Monoclinic Na4Eu2GeAs4 from first principles

The starting structure is Materials Project mp-1221216.

Method
VASP relaxed the atoms and the lattice in PBE+U, with PBE PAW potentials (Na_pv, Ge_d, As, Eu), a 520 eV cutoff, Gaussian smearing of 0.1 eV, U = 6 eV on Eu f and 3×3×4 k-points along the computed cell's own vectors. The spins are collinear and spin–orbit coupling is left out, so no moment has an orbital part. An atom's moment is the part within a sphere round it, so the atoms' moments needn't add up to the cell's. In a test, a search of spin orders like the one below ended with antiparallel spins for three in four known antiferromagnets, and with parallel ones for seven in eight ferromagnets.

Computing times, on virtual CPUs of a shared server
Method | k-points | Work | Runs | Total CPU time
PBE+U (VASP) | 3×3×4 | 1 cell of 22 atoms, relaxed | 6 | 39 h
A total includes any relaxation, mostly from another method's geometry, and further runs for band edges, spin states, other properties or references, whose cells and meshes can differ.

The PBE+U formation energy is against the pure elements, each relaxed by the same method, and has no fitted corrections. In a test on known compounds, such values lay typically 0.05 eV per atom from measured enthalpies, and over 0.18 in one case of ten. It doesn't show whether the crystal is stable against other compounds.

Results
Net spin moment of the 22-atom cell: PBE+U gives 13.99 μB
Formation energy: PBE+U gives −0.658 eV/atom
Volume: PBE+U gives 27.30 Å³ per atom

In PBE+U the state given has antiparallel spins that don't cancel, and no gap or one of under 0.1 eV. Its spins started with sizes of 7 μB on Eu. The crystal was first relaxed from a start with parallel spins, and two other patterns of signs were then tried at that geometry. The lower lay 1 meV per atom of Eu below the first state, so it was relaxed in its turn and is the one given. The first had parallel spins, with a net moment of 27.99 μB for this cell. So small a difference leaves the true order open. The relaxation kept the symmetry of the atoms and their starting spins. Any distortions of under 0.02 Å were then averaged out.

Structure
The crystal is monoclinic (Cc). Its 22-atom cell in JSON:
{"lattice_angstrom": [[4.8405, -8.3488, -0.0413], [4.8405, 8.3488, -0.0413], [-0.146, 0.0, 7.4331]], "species": ["Na", "Na", "Na", "Na", "Na", "Na", "Na", "Na", "Ge", "Ge", "As", "As", "As", "As", "As", "As", "As", "As", "Eu", "Eu", "Eu", "Eu"], "fractional": [[0.9416, 0.4726, 0.6161], [0.4726, 0.9416, 0.1161], [0.7163, 0.8623, 0.8227], [0.1367, 0.2927, 0.7764], [0.1428, 0.8458, 0.7938], [0.2927, 0.1367, 0.2764], [0.8623, 0.7163, 0.3227], [0.8458, 0.1428, 0.2938], [0.3286, 0.6621, 0.5008], [0.6621, 0.3286, 0.0008], [0.3372, 0.6616, 0.8399], [0.6616, 0.3372, 0.3399], [0.38, 0.1941, 0.8842], [0.8096, 0.6191, 0.9112], [0.812, 0.1976, 0.8982], [0.6191, 0.8096, 0.4112], [0.1941, 0.38, 0.3842], [0.1976, 0.812, 0.3982], [0.5273, 0.0485, 0.6164], [0.5289, 0.4821, 0.6225], [0.0485, 0.5273, 0.1164], [0.4821, 0.5289, 0.1225]]}

Spin moments in μB, in the same order of atoms:
PBE+U: 0.00 0.00 0.00 0.00 0.00 0.00 0.00 0.00 0.00 0.00 −0.01 −0.02 −0.03 −0.01 0.00 −0.02 −0.01 0.00 6.74 6.74 −6.75 6.74